Relaxed structures: Hf4Co7Ge6

The amount of Ti in Hf4Co7Ge6 was varied, by putting it in place of one Hf atom in cells of 34 and 17 atoms. In each cell the atoms and the lattice relaxed.

Hf4Co7Ge6 (Im-3m), relaxed in PBEsol (GPAW):
{"group": "Im-3m", "cell": {"a": 7.759}, "sites": [["Co", "2a", 0, 0, 0], ["Co", "12d", 0, 0.25, 0.5], ["Ge", "12e", 0, 0, 0.3175], ["Hf", "8c", 0.25, 0.25, 0.25]]}

Ti substituting for Hf in Hf4Co7Ge6 (Im-3m), 12.5% Ti, relaxed in PBEsol (GPAW):
{"group": "R-3m", "cell": {"a": 10.931, "c": 13.428}, "sites": [["Co", "6c", 0, 0, 0.2479], ["Co", "18f", 0, 0.2512, 0], ["Co", "18g", 0, 0.2472, 0.5], ["Ge", "18h", 0.1037, 0.2075, 0.6432], ["Ge", "18h", 0.1065, 0.2129, 0.1436], ["Hf", "3a", 0, 0, 0], ["Hf", "9d", 0, 0.5, 0.5], ["Hf", "9e", 0, 0.5, 0], ["Ti", "3b", 0, 0, 0.5]]}

Ti substituting for Hf in Hf4Co7Ge6 (Im-3m), 25% Ti, relaxed in PBEsol (GPAW):
{"group": "R-3m", "cell": {"a": 10.888, "c": 6.708}, "sites": [["Co", "3a", 0, 0, 0], ["Co", "18g", 0, 0.2485, 0.5], ["Ge", "18h", 0.1044, 0.2087, 0.2147], ["Hf", "9d", 0, 0.5, 0.5], ["Ti", "3b", 0, 0, 0.5]]}
